Relaxed structures: TiSi4C5

The amount of P in TiSi4C5 was varied, by putting it in place of one C atom (site 3 of 5) in cells of 50, 30 and 20 atoms. In each cell the atoms and the lattice relaxed.

TiSi4C5 (Cm), relaxed in r2SCAN:
{"group": "Cm", "cell": {"a": 10.402, "b": 3.118, "c": 7.706, "beta": 119.52}, "sites": [["C", "2a", 0.1113, 0.5, 0.42], ["C", "2a", 0.2024, 0, 0.8044], ["C", "2a", 0.2878, 0.5, 0.1979], ["C", "2a", 0.4022, 0, 0.5978], ["C", "2a", 0.4969, 0.5, 0.9817], ["Si", "2a", 0.1027, 0.5, 0.6571], ["Si", "2a", 0.1969, 0, 0.0478], ["Si", "2a", 0.3024, 0.5, 0.452], ["Si", "2a", 0.3981, 0, 0.8428], ["Ti", "2a", 0.4993, 0.5, 0.2486]]}

TiSi4C5 (Cm), relaxed in PBEsol:
{"group": "Cm", "cell": {"a": 10.392, "b": 3.113, "c": 7.698, "beta": 119.56}, "sites": [["C", "2a", 0.1107, 0.5, 0.4191], ["C", "2a", 0.2023, 0, 0.8043], ["C", "2a", 0.2886, 0.5, 0.1982], ["C", "2a", 0.4019, 0, 0.5979], ["C", "2a", 0.4971, 0.5, 0.9825], ["Si", "2a", 0.1023, 0.5, 0.657], ["Si", "2a", 0.1974, 0, 0.0481], ["Si", "2a", 0.3024, 0.5, 0.4518], ["Si", "2a", 0.398, 0, 0.843], ["Ti", "2a", 0.4992, 0.5, 0.2481]]}

TiSi4C5 (Cm), relaxed in r2SCAN+D3(BJ):
{"group": "Cm", "cell": {"a": 10.367, "b": 3.107, "c": 7.68, "beta": 119.53}, "sites": [["C", "2a", 0.1114, 0.5, 0.4201], ["C", "2a", 0.2024, 0, 0.8044], ["C", "2a", 0.2878, 0.5, 0.198], ["C", "2a", 0.4022, 0, 0.5978], ["C", "2a", 0.4969, 0.5, 0.9816], ["Si", "2a", 0.1027, 0.5, 0.6572], ["Si", "2a", 0.1969, 0, 0.0478], ["Si", "2a", 0.3025, 0.5, 0.452], ["Si", "2a", 0.3981, 0, 0.8427], ["Ti", "2a", 0.4993, 0.5, 0.2484]]}

TiSi4C5 (Cm), relaxed in HISS:
{"group": "Cm", "cell": {"a": 10.334, "b": 3.098, "c": 7.656, "beta": 119.45}, "sites": [["C", "2a", 0.111, 0.5, 0.4194], ["C", "2a", 0.2022, 0, 0.8042], ["C", "2a", 0.2883, 0.5, 0.1978], ["C", "2a", 0.4022, 0, 0.5979], ["C", "2a", 0.4967, 0.5, 0.9823], ["Si", "2a", 0.1027, 0.5, 0.6573], ["Si", "2a", 0.1967, 0, 0.0474], ["Si", "2a", 0.3026, 0.5, 0.4522], ["Si", "2a", 0.398, 0, 0.8425], ["Ti", "2a", 0.4997, 0.5, 0.249]]}

P substituting for C (site 3 of 5) in TiSi4C5 (Cm), 6.67% P, spin-polarized, relaxed in r2SCAN:
30
Lattice="-5.2801 -4.7325 0.0187 -5.2801 4.7325 0.0187 3.8643 0 -6.7918" pbc="T T T"
C 3.756 -0.023 -6.662
C -1.418 1.578 -6.66
C -1.524 -1.555 -6.643
Si -1.221 -3.155 -5.738
Si -0.961 -0.004 -5.716
Si -0.961 3.159 -5.716
C 0.958 0.033 -5.457
P -4.313 1.578 -5.452
C -4.323 -1.611 -5.439
Si -3.862 -3.155 -4.415
Si -3.756 -0.21 -4.305
Si -3.756 3.365 -4.305
C -1.976 -3.155 -4.02
C -1.894 -0.015 -4.034
C -1.894 3.17 -4.034
Si -1.402 -1.573 -3.067
Si -6.682 -0.005 -3.049
Si -1.439 1.578 -3.041
C -4.843 -3.155 -2.817
C -4.812 -0.029 -2.787
C -4.812 3.184 -2.787
Ti -4.271 1.578 -1.672
Ti -4.321 -4.71 -1.641
Ti -4.321 -1.6 -1.641
C -2.255 -1.562 -1.399
C -7.535 -0.015 -1.381
C -2.258 1.578 -1.338
Si -7.032 1.578 -0.544
Si -7.207 -1.564 -0.324
Si -1.927 -0.014 -0.343

P substituting for C (site 3 of 5) in TiSi4C5 (Cm), 10% P, relaxed in r2SCAN:
20
Lattice="-5.3204 1.5875 0.0291 0.0003 6.3509 0.0008 -1.4138 -1.5887 -6.8008" pbc="T T T"
C -1.486 1.611 -6.681
C -1.525 4.741 -6.673
Si -1.219 -0.006 -5.776
Si -6.294 4.769 -5.704
P -4.351 1.589 -5.477
C -4.348 4.76 -5.451
Si -3.777 3.352 -4.303
Si -3.807 6.17 -4.295
C -1.942 -0.022 -4.037
C -1.895 3.197 -4.035
Si -1.423 1.577 -3.079
Si -1.383 4.774 -3.065
C -4.855 3.186 -2.783
C -4.842 6.337 -2.77
Ti -4.344 1.587 -1.645
Ti -4.313 4.759 -1.638
C -2.265 1.563 -1.401
C -2.258 4.79 -1.412
Si -1.803 3.186 -0.581
Si -1.936 6.341 -0.349

P substituting for C (site 3 of 5) in TiSi4C5 (Cm), 10% P, relaxed in PBEsol:
20
Lattice="-5.3147 1.5853 0.0325 -0.001 6.3377 0.0024 -1.4078 -1.5867 -6.7828" pbc="T T T"
C -1.479 1.611 -6.669
C -1.52 4.726 -6.661
Si -1.217 -0.006 -5.769
Si -6.278 4.76 -5.686
P -4.343 1.584 -5.46
C -4.34 4.751 -5.433
Si -3.765 3.347 -4.283
Si -3.797 6.154 -4.272
C -1.931 -0.021 -4.029
C -1.884 3.189 -4.024
Si -1.421 1.571 -3.069
Si -1.377 4.766 -3.055
C -4.848 3.175 -2.766
C -4.832 6.324 -2.745
Ti -4.338 1.585 -1.631
Ti -4.309 4.744 -1.627
C -2.274 1.558 -1.396
C -2.269 4.785 -1.411
Si -1.805 3.181 -0.586
Si -1.942 6.328 -0.344

P substituting for C (site 3 of 5) in TiSi4C5 (Cm), 10% P, relaxed in r2SCAN+D3(BJ):
20
Lattice="-5.3018 1.5799 0.0309 0.0027 6.3287 0.0007 -1.4071 -1.5835 -6.7795" pbc="T T T"
C -1.477 1.606 -6.659
C -1.515 4.723 -6.653
Si -1.213 -0.006 -5.76
Si -6.267 4.75 -5.688
P -4.336 1.581 -5.457
C -4.332 4.742 -5.433
Si -3.761 3.337 -4.289
Si -3.788 6.147 -4.28
C -1.93 -0.019 -4.026
C -1.883 3.183 -4.026
Si -1.417 1.571 -3.066
Si -1.376 4.757 -3.056
C -4.835 3.172 -2.772
C -4.822 6.315 -2.759
Ti -4.329 1.58 -1.636
Ti -4.296 4.74 -1.63
C -2.258 1.556 -1.394
C -2.249 4.773 -1.406
Si -1.797 3.174 -0.576
Si -1.929 6.318 -0.346
